Relaxed structures: BaCd2P2

Films of BaCd2P2 with (10-11) faces were cut to different thicknesses. Each has the bulk's composition, and bare surfaces. Indices refer to the conventional cell of the ordered crystal (P-3m1). The in-plane lattice was held at the bulk's, and all atoms relaxed.

The (10-11) surface of BaCd2P2 (P-3m1), 3.4 Å film, relaxed in r2SCAN (VASP):
5
Lattice="4.4259 0 0 -2.213 8.5128 0 0 0 15.0485" pbc="T T F"
Cd 0 6.703 6.869
P 2.213 7.905 7.361
Ba 2.213 1.741 7.524
P 0 4.091 7.688
Cd 2.213 5.292 8.18

The (10-11) surface of BaCd2P2 (P-3m1), 3.4 Å film, relaxed in PBE (VASP):
5
Lattice="4.451 0 0 -2.2255 8.5229 0 0 0 15.0485" pbc="T T F"
Cd 0 6.711 6.835
P 2.225 7.924 7.378
Ba 2.225 1.743 7.524
P 0 4.086 7.671
Cd 2.225 5.299 8.214

The (10-11) surface of BaCd2P2 (P-3m1), 6.9 Å film, relaxed in r2SCAN (VASP):
10
Lattice="4.4259 0 0 -2.213 8.5128 0 0 0 18.4863" pbc="T T F"
Cd 0 6.561 7.103
P 2.213 7.887 7.129
Ba 2.213 1.769 7.351
P 0 4.09 7.899
Cd 2.213 5.216 8.819
Cd 0 0.008 9.668
P 2.213 1.133 10.587
Ba 0 3.455 11.135
P 2.213 5.85 11.358
Cd 0 7.175 11.383

The (10-11) surface of BaCd2P2 (P-3m1), 6.9 Å film, relaxed in PBE (VASP):
10
Lattice="4.451 0 0 -2.2255 8.5229 0 0 0 18.4863" pbc="T T F"
Cd 0 6.567 7.075
P 2.225 7.916 7.099
Ba 2.225 1.768 7.361
P 0 4.084 7.889
Cd 2.225 5.221 8.826
Cd 0 0.01 9.66
P 2.225 1.146 10.598
Ba 0 3.462 11.125
P 2.225 5.837 11.387
Cd 0 7.186 11.412

The (10-11) surface of BaCd2P2 (P-3m1), 10.3 Å film, relaxed in r2SCAN (VASP):
15
Lattice="4.4259 0 0 -2.213 8.5128 0 0 0 21.9242" pbc="T T F"
Cd 0 6.608 7.069
P 2.213 7.914 7.267
Ba 2.213 1.748 7.438
P 0 4.124 7.748
Cd 2.213 5.252 8.703
Cd 2.213 8.318 9.902
P 2.213 1.085 10.645
Ba 0 3.483 10.962
P 2.213 5.88 11.28
Cd 0 7.16 12.022
Cd 2.213 1.713 13.222
P 0 2.841 14.176
Ba 2.213 5.218 14.487
P 0 7.563 14.657
Cd 0 0.357 14.856

The (10-11) surface of BaCd2P2 (P-3m1), 10.3 Å film, relaxed in PBE (VASP):
15
Lattice="4.451 0 0 -2.2255 8.5229 0 0 0 21.9242" pbc="T T F"
Cd 0 6.602 7.025
P 2.225 7.93 7.236
Ba 2.225 1.734 7.444
P 0 4.106 7.73
Cd 2.225 5.242 8.692
Cd 2.225 8.32 9.891
P 2.225 1.098 10.637
Ba 0 3.487 10.962
P 2.225 5.875 11.287
Cd 0 7.176 12.034
Cd 2.225 1.731 13.232
P 0 2.867 14.195
Ba 2.225 5.239 14.48
P 0 7.566 14.689
Cd 0 0.372 14.899
